Relaxed structures: SnGeBi4Te8

Biaxial strain was applied to a sheet of SnGeBi4Te8 in its plane. Positive strain is tensile. Only the atoms relaxed in the strained cells.

A sheet of SnGeBi4Te8, relaxed in revTPSS (VASP):
14
Lattice="7.557 0 0 0 4.3496 0 0 0 24.1561" pbc="T T F"
Te 0.049 0 6.496
Te 3.753 2.175 6.545
Bi 6.318 2.175 8.21
Bi 2.512 0 8.278
Te 5.126 0 10.288
Te 1.178 2.175 10.357
Ge 0 0 12.078
Sn 3.779 2.175 12.078
Te 6.379 2.175 13.799
Te 2.431 0 13.868
Bi 5.045 0 15.878
Bi 1.239 2.175 15.946
Te 3.804 2.175 17.611
Te 7.508 0 17.66

A sheet of SnGeBi4Te8, relaxed in PBE (CP2K):
14
Lattice="7.6921 0 0 0 4.4313 0 0 0 24.1561" pbc="T T F"
Te 0.039 0 6.446
Te 3.823 2.216 6.486
Bi 2.555 0 8.218
Bi 6.427 2.216 8.174
Te 5.212 0 10.267
Te 1.203 2.216 10.329
Ge 0 0 12.078
Sn 3.846 2.216 12.078
Te 6.489 2.216 13.827
Te 2.48 0 13.889
Bi 5.138 0 15.938
Bi 1.265 2.216 15.982
Te 7.653 0 17.71
Te 3.869 2.216 17.67

A sheet of SnGeBi4Te8, +1.2% biaxial strain in its plane, relaxed in r2SCAN (VASP):
14
Lattice="7.7131 0 0 0 4.4421 0 0 0 24.1561" pbc="T T F"
Te 0.038 0 6.564
Te 3.835 2.221 6.6
Bi 2.558 0 8.274
Bi 6.448 2.221 8.253
Te 5.227 0 10.306
Te 1.208 2.221 10.362
Ge 0 0 12.078
Sn 3.857 2.221 12.078
Te 6.505 2.221 13.794
Te 2.486 0 13.85
Bi 5.155 0 15.882
Bi 1.265 2.221 15.904
Te 7.675 0 17.592
Te 3.878 2.221 17.556

A sheet of SnGeBi4Te8, +1.2% biaxial strain in its plane, relaxed in PBEsol (GPAW):
14
Lattice="7.6026 0 0 0 4.3768 0 0 0 24.1561" pbc="T T F"
Te 0.051 0 6.611
Te 3.772 2.188 6.657
Bi 6.354 2.188 8.293
Bi 2.527 0 8.358
Te 5.16 0 10.33
Te 1.183 2.188 10.394
Ge 0 0 12.078
Sn 3.801 2.188 12.078
Te 2.442 0 13.826
Te 6.42 2.188 13.762
Bi 5.076 0 15.798
Bi 1.248 2.188 15.863
Te 7.551 0 17.545
Te 3.83 2.188 17.499

A sheet of SnGeBi4Te8, +1.2% biaxial strain in its plane, relaxed in PBE (CP2K):
14
Lattice="7.7844 0 0 0 4.4844 0 0 0 24.1561" pbc="T T F"
Te 0.041 0 6.511
Te 3.868 2.242 6.55
Bi 6.505 2.242 8.217
Bi 2.583 0 8.254
Te 5.277 0 10.287
Te 1.217 2.242 10.346
Ge 0 0 12.078
Sn 3.892 2.242 12.078
Te 6.568 2.242 13.81
Te 2.507 0 13.869
Bi 5.201 0 15.902
Bi 1.279 2.242 15.939
Te 7.744 0 17.645
Te 3.917 2.242 17.606

A sheet of SnGeBi4Te8, +2.4% biaxial strain in its plane, relaxed in r2SCAN (VASP):
14
Lattice="7.8046 0 0 0 4.4948 0 0 0 24.1561" pbc="T T F"
Te 0.041 0 6.629
Te 3.878 2.247 6.664
Bi 2.586 0 8.31
Bi 6.526 2.247 8.296
Te 5.293 0 10.326
Te 1.22 2.247 10.379
Ge 0 0 12.078
Sn 3.902 2.247 12.078
Te 2.511 0 13.83
Te 6.585 2.247 13.778
Bi 5.219 0 15.846
Bi 1.279 2.247 15.86
Te 7.764 0 17.527
Te 3.927 2.247 17.492

A sheet of SnGeBi4Te8, +2.4% biaxial strain in its plane, relaxed in PBEsol (GPAW):
14
Lattice="7.6927 0 0 0 4.4287 0 0 0 24.1561" pbc="T T F"
Te 0.053 0 6.68
Te 3.816 2.214 6.725
Bi 6.431 2.214 8.34
Bi 2.555 0 8.397
Te 5.224 0 10.352
Te 1.196 2.214 10.413
Ge 0 0 12.078
Sn 3.846 2.214 12.078
Te 6.497 2.214 13.743
Te 2.469 0 13.804
Bi 5.138 0 15.76
Bi 1.262 2.214 15.816
Te 3.877 2.214 17.431
Te 7.64 0 17.476

A sheet of SnGeBi4Te8, +2.4% biaxial strain in its plane, relaxed in PBE (CP2K):
14
Lattice="7.8768 0 0 0 4.5376 0 0 0 24.1561" pbc="T T F"
Te 0.043 0 6.576
Te 3.912 2.269 6.614
Bi 2.611 0 8.289
Bi 6.584 2.269 8.261
Te 5.343 0 10.307
Te 1.229 2.269 10.362
Ge 0 0 12.078
Sn 3.938 2.269 12.078
Te 2.533 0 13.849
Te 6.647 2.269 13.794
Bi 5.265 0 15.867
Bi 1.293 2.269 15.895
Te 3.965 2.269 17.543
Te 7.834 0 17.58

A sheet of SnGeBi4Te8, +3.6% biaxial strain in its plane, relaxed in r2SCAN (VASP):
14
Lattice="7.896 0 0 0 4.5474 0 0 0 24.1561" pbc="T T F"
Te 0.044 0 6.695
Te 3.92 2.274 6.731
Bi 2.613 0 8.346
Bi 6.606 2.274 8.341
Te 5.36 0 10.347
Te 1.231 2.274 10.396
Ge 0 0 12.078
Sn 3.948 2.274 12.078
Te 2.536 0 13.809
Te 6.665 2.274 13.76
Bi 5.283 0 15.81
Bi 1.29 2.274 15.815
Te 3.976 2.274 17.425
Te 7.852 0 17.461

A sheet of SnGeBi4Te8, +3.6% biaxial strain in its plane, relaxed in PBEsol (GPAW):
14
Lattice="7.7829 0 0 0 4.4806 0 0 0 24.1561" pbc="T T F"
Te 0.055 0 6.749
Te 3.859 2.24 6.794
Bi 2.582 0 8.435
Bi 6.508 2.24 8.387
Te 5.289 0 10.374
Te 1.209 2.24 10.431
Ge 0 0 12.078
Sn 3.891 2.24 12.078
Te 6.574 2.24 13.725
Te 2.494 0 13.782
Bi 5.201 0 15.721
Bi 1.275 2.24 15.769
Te 7.728 0 17.407
Te 3.924 2.24 17.362

A sheet of SnGeBi4Te8, +3.6% biaxial strain in its plane, relaxed in revTPSS (VASP):
14
Lattice="7.829 0 0 0 4.5062 0 0 0 24.1561" pbc="T T F"
Te 0.055 0 6.707
Te 3.883 2.253 6.753
Bi 2.596 0 8.396
Bi 6.55 2.253 8.353
Te 5.32 0 10.355
Te 1.216 2.253 10.412
Ge 0 0 12.078
Sn 3.914 2.253 12.078
Te 6.613 2.253 13.744
Te 2.509 0 13.801
Bi 5.233 0 15.76
Bi 1.279 2.253 15.803
Te 7.774 0 17.449
Te 3.946 2.253 17.403

A sheet of SnGeBi4Te8, +3.6% biaxial strain in its plane, relaxed in PBE (CP2K):
14
Lattice="7.9691 0 0 0 4.5908 0 0 0 24.1561" pbc="T T F"
Te 0.045 0 6.64
Te 3.954 2.295 6.678
Bi 2.638 0 8.325
Bi 6.663 2.295 8.305
Te 5.411 0 10.329
Te 1.241 2.295 10.38
Ge 0 0 12.078
Sn 3.985 2.295 12.078
Te 2.558 0 13.827
Te 6.728 2.295 13.776
Bi 5.331 0 15.832
Bi 1.306 2.295 15.851
Te 7.924 0 17.516
Te 4.015 2.295 17.478
